Relaxed structures: Ba2ZnWO6

Biaxial strain was applied to Ba2ZnWO6 in the (110) plane. Positive strain is tensile. The atoms and the rest of the lattice relaxed, so that the only stress is the imposed one.

Ba2ZnWO6 (Fm-3m), relaxed in HSE06 (our DFT code):
{"group": "Fm-3m", "cell": {"a": 8.12}, "sites": [["Ba", "8c", 0.25, 0.25, 0.25], ["O", "24e", 0, 0, 0.2638], ["W", "4b", 0, 0, 0.5], ["Zn", "4a", 0, 0, 0]]}

Ba2ZnWO6 (Fm-3m), relaxed in BEEF-vdW (VASP):
{"group": "Fm-3m", "cell": {"a": 8.236}, "sites": [["Ba", "8c", 0.25, 0.25, 0.25], ["O", "24e", 0, 0, 0.2634], ["W", "4b", 0, 0, 0.5], ["Zn", "4a", 0, 0, 0]]}

Ba2ZnWO6 (Fm-3m), relaxed in BLYP (SIESTA):
{"group": "Fm-3m", "cell": {"a": 8.338}, "sites": [["Ba", "8c", 0.25, 0.25, 0.25], ["O", "24e", 0, 0, 0.264], ["W", "4b", 0, 0, 0.5], ["Zn", "4a", 0, 0, 0]]}

Ba2ZnWO6 (Fm-3m), +1.2% biaxial strain in the (110) plane, relaxed in HSE06 (our DFT code):
{"group": "Immm", "cell": {"a": 5.693, "b": 5.811, "c": 8.218}, "sites": [["Ba", "4j", 0, 0.5, 0.2507], ["O", "4i", 0, 0, 0.266], ["O", "8n", 0.2376, 0.2348, 0.5], ["W", "2c", 0, 0, 0.5], ["Zn", "2a", 0, 0, 0]]}

Ba2ZnWO6 (Fm-3m), +1.2% biaxial strain in the (110) plane, relaxed in PBEsol (our DFT code):
{"group": "Immm", "cell": {"a": 5.662, "b": 5.782, "c": 8.176}, "sites": [["Ba", "4j", 0, 0.5, 0.2509], ["O", "4i", 0, 0, 0.2638], ["O", "8n", 0.2398, 0.2369, 0.5], ["W", "2c", 0, 0, 0.5], ["Zn", "2a", 0, 0, 0]]}

Ba2ZnWO6 (Fm-3m), +1.2% biaxial strain in the (110) plane, relaxed in r2SCAN (our DFT code):
{"group": "Immm", "cell": {"a": 5.697, "b": 5.815, "c": 8.224}, "sites": [["Ba", "4j", 0, 0.5, 0.2509], ["O", "4i", 0, 0, 0.2649], ["O", "8n", 0.2387, 0.2359, 0.5], ["W", "2c", 0, 0, 0.5], ["Zn", "2a", 0, 0, 0]]}

Ba2ZnWO6 (Fm-3m), +1.2% biaxial strain in the (110) plane, relaxed in r2SCAN+SOC (our DFT code):
{"group": "Immm", "cell": {"a": 5.696, "b": 5.814, "c": 8.223}, "sites": [["Ba", "4j", 0, 0.5, 0.2509], ["O", "4i", 0, 0, 0.2649], ["O", "8n", 0.2386, 0.2359, 0.5], ["W", "2c", 0, 0, 0.5], ["Zn", "2a", 0, 0, 0]]}

Ba2ZnWO6 (Fm-3m), +1.2% biaxial strain in the (110) plane, relaxed in BLYP (SIESTA):
{"group": "Immm", "cell": {"a": 5.848, "b": 5.967, "c": 8.439}, "sites": [["Ba", "4j", 0, 0.5, 0.2504], ["O", "4i", 0, 0, 0.2663], ["O", "8n", 0.2374, 0.2347, 0.5], ["W", "2c", 0, 0, 0.5], ["Zn", "2a", 0, 0, 0]]}

Ba2ZnWO6 (Fm-3m), +2.4% biaxial strain in the (110) plane, relaxed in HSE06 (our DFT code):
{"group": "Immm", "cell": {"a": 5.648, "b": 5.88, "c": 8.315}, "sites": [["Ba", "4j", 0, 0.5, 0.2512], ["O", "4i", 0, 0, 0.2681], ["O", "8n", 0.2389, 0.2335, 0.5], ["W", "2c", 0, 0, 0.5], ["Zn", "2a", 0, 0, 0]]}

Ba2ZnWO6 (Fm-3m), +2.4% biaxial strain in the (110) plane, relaxed in PBEsol (our DFT code):
{"group": "Immm", "cell": {"a": 5.614, "b": 5.85, "c": 8.273}, "sites": [["Ba", "4j", 0, 0.5, 0.2516], ["O", "4i", 0, 0, 0.2659], ["O", "8n", 0.2412, 0.2356, 0.5], ["W", "2c", 0, 0, 0.5], ["Zn", "2a", 0, 0, 0]]}

Ba2ZnWO6 (Fm-3m), +2.4% biaxial strain in the (110) plane, relaxed in r2SCAN (our DFT code):
{"group": "Immm", "cell": {"a": 5.651, "b": 5.884, "c": 8.322}, "sites": [["Ba", "4j", 0, 0.5, 0.2516], ["O", "4i", 0, 0, 0.2671], ["O", "8n", 0.24, 0.2346, 0.5], ["W", "2c", 0, 0, 0.5], ["Zn", "2a", 0, 0, 0]]}

Ba2ZnWO6 (Fm-3m), +2.4% biaxial strain in the (110) plane, relaxed in r2SCAN+SOC (our DFT code):
{"group": "Immm", "cell": {"a": 5.65, "b": 5.883, "c": 8.32}, "sites": [["Ba", "4j", 0, 0.5, 0.2516], ["O", "4i", 0, 0, 0.2671], ["O", "8n", 0.2399, 0.2346, 0.5], ["W", "2c", 0, 0, 0.5], ["Zn", "2a", 0, 0, 0]]}

Ba2ZnWO6 (Fm-3m), +2.4% biaxial strain in the (110) plane, relaxed in BLYP (SIESTA):
{"group": "Immm", "cell": {"a": 5.805, "b": 6.038, "c": 8.539}, "sites": [["Ba", "4j", 0, 0.5, 0.2508], ["O", "4i", 0, 0, 0.2685], ["O", "8n", 0.2387, 0.2333, 0.5], ["W", "2c", 0, 0, 0.5], ["Zn", "2a", 0, 0, 0]]}

Ba2ZnWO6 (Fm-3m), +3.6% biaxial strain in the (110) plane, relaxed in HSE06 (our DFT code):
{"group": "Immm", "cell": {"a": 5.607, "b": 5.949, "c": 8.413}, "sites": [["Ba", "4j", 0, 0.5, 0.2513], ["O", "4i", 0, 0, 0.2704], ["O", "8n", 0.2401, 0.2321, 0.5], ["W", "2c", 0, 0, 0.5], ["Zn", "2a", 0, 0, 0]]}

Ba2ZnWO6 (Fm-3m), +3.6% biaxial strain in the (110) plane, relaxed in PBEsol (our DFT code):
{"group": "Immm", "cell": {"a": 5.57, "b": 5.919, "c": 8.37}, "sites": [["Ba", "4j", 0, 0.5, 0.252], ["O", "4i", 0, 0, 0.2681], ["O", "8n", 0.2424, 0.2343, 0.5], ["W", "2c", 0, 0, 0.5], ["Zn", "2a", 0, 0, 0]]}

Ba2ZnWO6 (Fm-3m), +3.6% biaxial strain in the (110) plane, relaxed in r2SCAN (our DFT code):
{"group": "Immm", "cell": {"a": 5.609, "b": 5.953, "c": 8.419}, "sites": [["Ba", "4j", 0, 0.5, 0.252], ["O", "4i", 0, 0, 0.2693], ["O", "8n", 0.2412, 0.2334, 0.5], ["W", "2c", 0, 0, 0.5], ["Zn", "2a", 0, 0, 0]]}

Ba2ZnWO6 (Fm-3m), +3.6% biaxial strain in the (110) plane, relaxed in BEEF-vdW (VASP):
{"group": "Immm", "cell": {"a": 5.688, "b": 6.033, "c": 8.532}, "sites": [["Ba", "4j", 0, 0.5, 0.2511], ["O", "4i", 0, 0, 0.27], ["O", "8n", 0.2406, 0.2326, 0.5], ["W", "2c", 0, 0, 0.5], ["Zn", "2a", 0, 0, 0]]}

Ba2ZnWO6 (Fm-3m), +3.6% biaxial strain in the (110) plane, relaxed in r2SCAN+SOC (our DFT code):
{"group": "Immm", "cell": {"a": 5.608, "b": 5.952, "c": 8.418}, "sites": [["Ba", "4j", 0, 0.5, 0.252], ["O", "4i", 0, 0, 0.2694], ["O", "8n", 0.2411, 0.2333, 0.5], ["W", "2c", 0, 0, 0.5], ["Zn", "2a", 0, 0, 0]]}

Ba2ZnWO6 (Fm-3m), +3.6% biaxial strain in the (110) plane, relaxed in BLYP (SIESTA):
{"group": "Immm", "cell": {"a": 5.766, "b": 6.109, "c": 8.639}, "sites": [["Ba", "4j", 0, 0.5, 0.2507], ["O", "4i", 0, 0, 0.2708], ["O", "8n", 0.2399, 0.2319, 0.5], ["W", "2c", 0, 0, 0.5], ["Zn", "2a", 0, 0, 0]]}

Ba2ZnWO6 (Fm-3m), +3.6% biaxial strain in the (110) plane, other dimensions held, relaxed in HSE06 (our DFT code):
{"group": "Immm", "cell": {"a": 5.742, "b": 5.949, "c": 8.413}, "sites": [["Ba", "4j", 0, 0.5, 0.2503], ["O", "4i", 0, 0, 0.27], ["O", "8n", 0.2368, 0.2317, 0.5], ["W", "2c", 0, 0, 0.5], ["Zn", "2a", 0, 0, 0]]}

Ba2ZnWO6 (Fm-3m), +3.6% biaxial strain in the (110) plane, other dimensions held, relaxed in PBEsol (our DFT code):
{"group": "Immm", "cell": {"a": 5.713, "b": 5.919, "c": 8.37}, "sites": [["Ba", "4j", 0, 0.5, 0.2507], ["O", "4i", 0, 0, 0.2677], ["O", "8n", 0.2389, 0.2339, 0.5], ["W", "2c", 0, 0, 0.5], ["Zn", "2a", 0, 0, 0]]}

Ba2ZnWO6 (Fm-3m), +3.6% biaxial strain in the (110) plane, other dimensions held, relaxed in r2SCAN (our DFT code):
{"group": "Immm", "cell": {"a": 5.746, "b": 5.953, "c": 8.419}, "sites": [["Ba", "4j", 0, 0.5, 0.2508], ["O", "4i", 0, 0, 0.2689], ["O", "8n", 0.2378, 0.2329, 0.5], ["W", "2c", 0, 0, 0.5], ["Zn", "2a", 0, 0, 0]]}

Ba2ZnWO6 (Fm-3m), +3.6% biaxial strain in the (110) plane, other dimensions held, relaxed in r2SCAN+SOC (our DFT code):
{"group": "Immm", "cell": {"a": 5.745, "b": 5.952, "c": 8.418}, "sites": [["Ba", "4j", 0, 0.5, 0.2508], ["O", "4i", 0, 0, 0.2689], ["O", "8n", 0.2378, 0.2329, 0.5], ["W", "2c", 0, 0, 0.5], ["Zn", "2a", 0, 0, 0]]}

Ba2ZnWO6 (Fm-3m), +3.6% biaxial strain in the (110) plane, other dimensions held, relaxed in BLYP (SIESTA):
{"group": "Immm", "cell": {"a": 5.896, "b": 6.109, "c": 8.639}, "sites": [["Ba", "4j", 0, 0.5, 0.2501], ["O", "4i", 0, 0, 0.2703], ["O", "8n", 0.2366, 0.2315, 0.5], ["W", "2c", 0, 0, 0.5], ["Zn", "2a", 0, 0, 0]]}
